Crystal record: CoAgSiGe (Pmc21)

This crystal was built from CoAgSi2 (Pmc21; itself made from PtGe by substitution) by replacing 50% of the Si by Ge in an ordered pattern.

We optimised the atoms and lattice with plane-wave PBEsol in VASP, keeping the symmetry. For comparison we relaxed it with the machine-learned potential PET-OMat-S.

Computing times, on virtual CPUs of a shared server
Method | k-points | One run
PBEsol (VASP) | 11×6×7 | 2.3 min on 4 CPUs
r2SCAN+rVV10 (VASP) | 11×6×7 | 7.3 min on 4 CPUs
PET-OMat-S | n/a | under 1 s on 1 CPU
One run is the wall time to compute the 8-atom cell from scratch, at fixed geometry with those k-points, plus any analysis of its bands, orbitals and charges, which differs between methods.

A machine-learned potential finds that this structure, once disturbed, distorts and gains at least 15 meV per atom. The density of states is a broadened average over interpolated bands, and can be 20% or more from the value at the Fermi level itself. The properties listed below are for a state with no moment on Co.

The crystal is orthorhombic (Pmc21). Its primitive cell in extended XYZ format, in Å:
8
Lattice="0 0 3.4487 6.3071 0 0 0 5.3345 0" pbc="T T T"
Ge 1.836 0.863 0
Ge 4.471 3.53 0
Si 0.67 4.308 1.724
Si 5.637 1.641 1.724
Co 5.943 0.045 0
Co 0.365 2.712 0
Ag 3.667 0.119 1.724
Ag 2.64 2.786 1.724

At 0 K, PET-OMat-S finds it unstable, with imaginary vibration in a supercell of 32 atoms (down to 107i cm⁻¹).

Method | Formation energy (eV/atom) | Volume per atom (Å³) | Bulk modulus (GPa) | Density of states within 0.4 eV of E_F (states/eV per atom)
PBEsol | −0.140 | 14.50 | n/a | 0.43
PET-OMat-S | −0.059 | 15.21 | 102 | n/a

It has no band gap in PBEsol, and the states at the Fermi level are mainly Co d.